Trigonal SrCaCu2P2 from first principles

The starting structure is a calculated one from the Open Quantum Materials Database.

The geometry is from r2SCAN (our DFT code, 500 eV cutoff) under symmetry constraints. Values from PBEsol (our DFT code) and the machine-learned potential PET-MAD-S 1.6 follow a separate relaxation.

Computing times, on virtual CPUs of a shared Intel Xeon server
Method | k-points | One run
r2SCAN (our DFT code) | 11×11×5 | 73 s on 1 CPU
r2SCAN (VASP) | 11×11×5 | not given
PBEsol (our DFT code) | 11×11×5 | 41 s on 1 CPU
r2SCAN+rVV10 (our DFT code) | 11×11×5 | 38 s on 1 CPU
HSE06 (our DFT code) | 10×10×5 | 84 s on 6 CPUs
PET-MAD-S 1.6 | n/a | under 1 s on 1 CPU
One run is the wall time to compute the 6-atom cell from scratch, at fixed geometry with those k-points, plus any analysis of its bands, orbitals and charges, which differs between methods.

The formation energy's elemental references include orthorhombic P. The density of states is a broadened average over interpolated bands, and can be 20% or more from the value at the Fermi level itself.

The crystal is trigonal (P-3m1). Its primitive cell in POSCAR format:
SrCaCu2P2
1.0
4.0579 0 0
-2.029 3.5143 0
0 0 8.1927
P Ca Cu Sr
2 1 2 1
Direct
0.3333 0.6667 0.7383
0.6667 0.3333 0.2617
0 0 0.5
0.3333 0.6667 0.2643
0.6667 0.3333 0.7357
0 0 0

Formation energy (eV/atom): r2SCAN gives −0.978, PBEsol gives −0.880, PET-MAD-S 1.6 gives −0.984
Volume per atom (Å³): r2SCAN gives 19.47, PBEsol gives 18.92, PET-MAD-S 1.6 gives 19.47
Bulk modulus (GPa): PBEsol gives 78, PET-MAD-S 1.6 gives 70
Density of states at E_F (states/eV per atom): r2SCAN gives 0.09, PBEsol gives 0.15
Shear modulus (GPa): PBEsol gives 53, PET-MAD-S 1.6 gives 49
Debye temperature from elasticity (K): PBEsol gives 417, PET-MAD-S 1.6 gives 405
Highest phonon at Γ (cm⁻¹): PBEsol gives 293, PET-MAD-S 1.6 gives 267

It has no band gap in r2SCAN.

At 0 K, PBEsol finds no imaginary vibration at the zone centre.